Crystal record: Na2VSiO5 (P4/nmm)

The starting structure is that of Na2TiSiO5 (P4/nmm), with Ti replaced by V.

Method
VASP relaxed the atoms and the lattice in PBE+U, with PBE PAW potentials (O, Na_pv, Si, V_pv), a 520 eV cutoff, Gaussian smearing of 0.05 eV, U = 3.25 eV on V d and 4×4×5 k-points along the computed cell's own vectors. r2SCAN was run once at that geometry, with no U, from the same starting spins. The spins are collinear and spin–orbit coupling is left out, so no moment has an orbital part. An atom's moment is the part within a sphere round it, so the atoms' moments needn't add up to the cell's. In a test, such moments on V to Ni lay typically 0.2 to 0.4 μB from measured ordered moments. In a test, a search of spin orders like the one below ended with antiparallel spins for three in four known antiferromagnets, and with parallel ones for seven in eight ferromagnets.

Computing times, on virtual CPUs of a shared server
Method | k-points | Work | Runs | Total CPU time
PBE+U (VASP) | 4×4×5 | 1 cell of 18 atoms, relaxed | 3 | 18 min
r2SCAN (VASP) | 4×4×5 | 1 cell of 18 atoms, fixed geometry | 1 | 16 min
A total includes any relaxation, mostly from another method's geometry, and further runs for band edges, spin states, other properties or references, whose cells and meshes can differ.

The PBE+U formation energy is against the pure elements, each relaxed by the same method but with no U on V. It includes the fitted corrections of Wang et al. (2021) that the Materials Project uses: −0.687 eV for each O and −1.700 eV for each V. In a test on known compounds, such values lay typically 0.05 eV per atom from measured enthalpies, and over 0.18 in one case of ten. It doesn't show whether the crystal is stable against other compounds.

Structure
The crystal is tetragonal (P4/nmm). Its 18-atom cell in extended XYZ format, in Å:
18
Lattice="6.4929 0 0 0 6.4929 0 0 0 5.1964" pbc="T T T"
O 3.246 0 3.814
O 0 3.246 1.382
O 3.246 1.901 0.957
O 3.246 4.592 0.957
O 5.147 0 0.957
O 1.346 0 0.957
O 1.901 3.246 4.239
O 0 5.147 4.239
O 4.592 3.246 4.239
O 0 1.346 4.239
Na 1.623 1.623 2.598
Na 1.623 4.87 2.598
Na 4.87 1.623 2.598
Na 4.87 4.87 2.598
Si 0 0 0
Si 3.246 3.246 0
V 3.246 0 0.304
V 0 3.246 4.893

Spin moments in μB, in the same order of atoms:
PBE+U: −0.08 −0.08 0.00 0.00 0.00 0.00 0.00 0.00 0.00 0.00 0.00 0.00 0.00 0.00 0.00 0.00 1.04 1.04
r2SCAN: −0.10 −0.10 0.00 0.00 0.00 0.00 0.00 0.00 0.00 0.00 0.00 0.00 0.00 0.00 0.00 0.00 1.01 1.01

Results
Property | Method and value
Net spin moment of the 18-atom cell | PBE+U gives 2.00 μB, r2SCAN gives 1.99 μB
Formation energy | PBE+U gives −2.660 eV/atom
Volume | PBE+U gives 12.17 Å³ per atom

In PBE+U the state given has parallel spins, and a gap at the computed k-points. Its spins started with sizes of 3 μB on V. The crystal was first relaxed from a start with parallel spins, and one other pattern of signs was then tried at that geometry. The first state is the one given. The other had antiparallel spins that cancel, and lay within 1 meV per atom of V of it, above or below. So small a difference leaves the true order open. The relaxation kept the symmetry of the atoms and their starting spins. Any distortions of under 0.02 Å were then averaged out.